Computed properties of CdGeFe4O8 (F-43m)

This crystal was modelled from GeFe2O4 (Fd-3m) by replacing 50% of the Ge by Cd in an ordered pattern.

PBE: plane-wave DFT (Quantum ESPRESSO), gave the structure
MACE-MPA-0: machine-learned potential, relaxed for itself

Computing times, on virtual CPUs of a shared server
Method | k-points | One run
PBE (Quantum ESPRESSO) | 6×6×6 | 3 min on 16 CPUs
SCAN (VASP) | 6×6×6 | not given
MACE-MPA-0 | n/a | 1.4 s on 1 CPU
One run is the wall time to compute the 14-atom cell from scratch, at fixed geometry with those k-points, plus any analysis of its bands, orbitals and charges, which differs between methods.

A machine-learned potential finds that this structure, once disturbed, distorts and gains at least 11 meV per atom. The density of states is a broadened average over interpolated bands, and can be 20% or more from the value at the Fermi level itself. PBE often misses the gap of magnetic compounds like this one. The spins were started parallel, and another order may lie lower.

data_CdGeFe4O8
_symmetry_space_group_name_H-M 'F-43m'
_symmetry_Int_Tables_number 216
_cell_length_a 8.652
_cell_length_b 8.652
_cell_length_c 8.652
_cell_angle_alpha 90
_cell_angle_beta 90
_cell_angle_gamma 90
loop_
_atom_site_label
_atom_site_fract_x
_atom_site_fract_y
_atom_site_fract_z
O1 0.109 0.109 0.609
O2 0.1231 0.1231 0.1231
Fe1 0.1228 0.1228 0.3772
Cd1 0.25 0.25 0.75
Ge1 0 0 0

At 0 K, MACE-MPA-0 finds it unstable, with imaginary vibration at the zone centre (down to 309i cm⁻¹).

Formation energy (eV/atom): PBE gives −1.192
Spin moment per atom (μB): PBE gives 1.29
Volume per atom (Å³): PBE gives 11.57, MACE-MPA-0 gives 11.85
Density of states within 0.4 eV of E_F (states/eV per atom): PBE gives 0.40

It has no band gap in PBE, and the states at the Fermi level are mainly Fe d. In VASP, PBE gives a density of states within 0.4 eV of E_F of 0.46 states/eV per atom. LDA in the program VASP disagrees on the density of states within 0.4 eV of E_F, giving 0.81 states/eV per atom. Local-orbital LDA in the program SIESTA disagrees on the density of states within 0.4 eV of E_F, giving 0.65 states/eV per atom.